Relaxed structures: Rh7Al

In Rh7Al, every Al atom was replaced by Si, Zn or Cd. Each began in the structure of Rh7Al, and the atoms and the lattice relaxed within its symmetry.

Rh7Al (Fm-3m), relaxed in PBEsol (VASP):
{"group": "Fm-3m", "cell": {"a": 7.552}, "sites": [["Al", "4b", 0, 0, 0.5], ["Rh", "4a", 0, 0, 0], ["Rh", "24d", 0, 0.25, 0.25]]}

Rh7Al (Fm-3m), relaxed in AM05 (Quantum ESPRESSO):
{"group": "Fm-3m", "cell": {"a": 7.549}, "sites": [["Al", "4b", 0, 0, 0.5], ["Rh", "4a", 0, 0, 0], ["Rh", "24d", 0, 0.25, 0.25]]}

Rh7Al (Fm-3m), relaxed in N12 (VASP):
{"group": "Fm-3m", "cell": {"a": 7.581}, "sites": [["Al", "4b", 0, 0, 0.5], ["Rh", "4a", 0, 0, 0], ["Rh", "24d", 0, 0.25, 0.25]]}

Rh7Al (Fm-3m), relaxed in WC (SIESTA):
{"group": "Fm-3m", "cell": {"a": 7.588}, "sites": [["Al", "4b", 0, 0, 0.5], ["Rh", "4a", 0, 0, 0], ["Rh", "24d", 0, 0.25, 0.25]]}

Rh7Si (Fm-3m), relaxed in N12 (VASP):
{"group": "Fm-3m", "cell": {"a": 7.554}, "sites": [["Rh", "4a", 0, 0, 0], ["Rh", "24d", 0, 0.25, 0.25], ["Si", "4b", 0, 0, 0.5]]}

Rh7Si (Fm-3m), relaxed in r2SCAN (VASP):
{"group": "Fm-3m", "cell": {"a": 7.566}, "sites": [["Rh", "4a", 0, 0, 0], ["Rh", "24d", 0, 0.25, 0.25], ["Si", "4b", 0, 0, 0.5]]}

Rh7Zn (Fm-3m), relaxed in N12 (VASP):
{"group": "Fm-3m", "cell": {"a": 7.583}, "sites": [["Rh", "4a", 0, 0, 0], ["Rh", "24d", 0, 0.25, 0.25], ["Zn", "4b", 0, 0, 0.5]]}

Rh7Cd (Fm-3m), relaxed in AM05 (Quantum ESPRESSO):
{"group": "Fm-3m", "cell": {"a": 7.657}, "sites": [["Cd", "4b", 0, 0, 0.5], ["Rh", "4a", 0, 0, 0], ["Rh", "24d", 0, 0.25, 0.25]]}

Rh7Cd (Fm-3m), relaxed in N12 (VASP):
{"group": "Fm-3m", "cell": {"a": 7.699}, "sites": [["Cd", "4b", 0, 0, 0.5], ["Rh", "4a", 0, 0, 0], ["Rh", "24d", 0, 0.25, 0.25]]}
